Monoclinic La2Co2GaB2 from first principles

The starting structure is that of La2Os2AlB2 (C2/c), with Os replaced by Co, and Al replaced by Ga.

Method
VASP relaxed the atoms and the lattice in PBE, with PBE PAW potentials (B, Co, Ga_d, La), a 520 eV cutoff, Gaussian smearing of 0.1 eV and 5×5×3 k-points along the computed cell's own vectors. The spins are collinear and spin–orbit coupling is left out, so no moment has an orbital part. An atom's moment is the part within a sphere round it, so the atoms' moments needn't add up to the cell's.

Computing times, on virtual CPUs of a shared server
Method | k-points | Work | Runs | Total CPU time
PBE (VASP) | 5×5×3 | 1 cell of 28 atoms, relaxed | 8 | 42 h
A total includes any relaxation, mostly from another method's geometry, and further runs for band edges, spin states, other properties or references, whose cells and meshes can differ.

The PBE formation energy is against the pure elements, each relaxed by the same method, and has no fitted corrections. In a test on known compounds, such values lay typically 0.05 eV per atom from measured enthalpies, and over 0.18 in one case of ten. It doesn't show whether the crystal is stable against other compounds.

Structure
The crystal is monoclinic, C2/c (No. 15), with a = 16.168 Å, b = 5.944 Å, c = 10.165 Å, β = 113.5°. These and the sites are of the conventional cell, and the computed one has 28 atoms.

Element | Site | Position | Spin moment in PBE (μB)
B | 8f | 0.1130, 0.3875, 0.4363 | 0.00
B | 8f | 0.3093, 0.4013, 0.1137 | 0.00
Co | 8f | 0.0829, 0.0839, 0.3775 | 0.01
Co | 8f | 0.1751, 0.3367, 0.0122 | 0.00
Ga | 8f | 0.0729, 0.1050, 0.1088 | 0.00
La | 8f | 0.2484, 0.3466, 0.3483 | 0.00
La | 8f | 0.0555, 0.6074, 0.1635 | 0.00

Results
Property | Method and value
Net spin moment of the 28-atom cell | PBE gives 0.04 μB
Formation energy | PBE gives −0.264 eV/atom
Volume | PBE gives 16.00 Å³ per atom

In PBE the state given has no atom with a moment of 0.1 μB or more, and no gap or one of under 0.1 eV. Its spins started with sizes of 2.5 μB on Co. The crystal was first relaxed from a start with parallel spins, and two other patterns of signs were then tried at that geometry. Both ended with much the same moments as the first. An order that wasn't tried may lie lower. The relaxation kept the symmetry of the atoms and their starting spins. Any distortions of under 0.02 Å were then averaged out.